Crystal record: Ti4Rh4As3P (P-43m)

This crystal was derived from TiRhAs (F-43m) by replacing 25% of the As by P in an ordered pattern.

How was it computed?
Structure relaxed by HSE06 in the program VASP. Relaxed separately: r2SCAN (VASP), the machine-learned potential PET-OMAD-S and TPSS (VASP).

Computing times, on virtual CPUs of a shared AMD EPYC server
Method | k-points | One run
HSE06 (VASP) | 2×2×2 | 5.5 min on 12 CPUs
r2SCAN (VASP) | 4×4×4 | 3.5 min on 1 CPU
TPSS (VASP) | 4×4×4 | 3 min on 2 CPUs
DD-RSH-CAM (VASP) | 2×2×2 | 9.2 min on 4 CPUs
PET-OMAD-S | n/a | under 1 s on 1 CPU
One run is the wall time to compute the 12-atom cell from scratch, at fixed geometry with those k-points, plus any analysis of its bands, orbitals and charges, which differs between methods. One run of DD-RSH-CAM (VASP) leaves out the run for its permittivity. Semilocal runs correct the energies, forces and stresses of HSE06 (VASP) for a coarse k-mesh, and a single run's time leaves them out.

The formation energy's elemental references include orthorhombic P. The HSE06 k-mesh is coarse, which can put its gap about 0.1 eV off.

What does the calculation predict?
Property | Method and value
Band gap (eV) | HSE06 gives 1.69, r2SCAN gives 1.04, TPSS gives 0.89
Formation energy (eV/atom) | HSE06 gives −1.177, r2SCAN gives −1.035, PET-OMAD-S gives −0.921, TPSS gives −0.835
Volume per atom (Å³) | HSE06 gives 16.19, r2SCAN gives 16.49, PET-OMAD-S gives 16.24, TPSS gives 16.54
Bulk modulus (GPa) | HSE06 gives 184, r2SCAN gives 174, PET-OMAD-S gives 166
Harmonic-mean electron mass (m_e) | r2SCAN gives 0.613, TPSS gives 0.613
Harmonic-mean hole mass (m_e) | r2SCAN gives 0.55, TPSS gives 0.59
Shear modulus (GPa) | HSE06 gives 67, r2SCAN gives 62, PET-OMAD-S gives 58

In HSE06 the gap is direct in this ordered cell; the valence edge is mainly Ti d; the conduction edge is mainly Ti d.

What is known of its stability?
At 0 K, PBEsol in the program Quantum ESPRESSO finds no imaginary vibration at the zone centre. Its HSE06 energy of mixing from TiRhAs and TiRhP in the F-43m structure is +4 meV/atom.

Where are the atoms?
The crystal is cubic, P-43m (No. 215), with a = 5.791 Å. Its sites are Ti 1a (0, 0, 0), 3c (0, 1/2, 1/2); P 1b (1/2, 1/2, 1/2); As 3d (0, 0, 1/2); Rh 4e (0.254, 0.254, 0.254).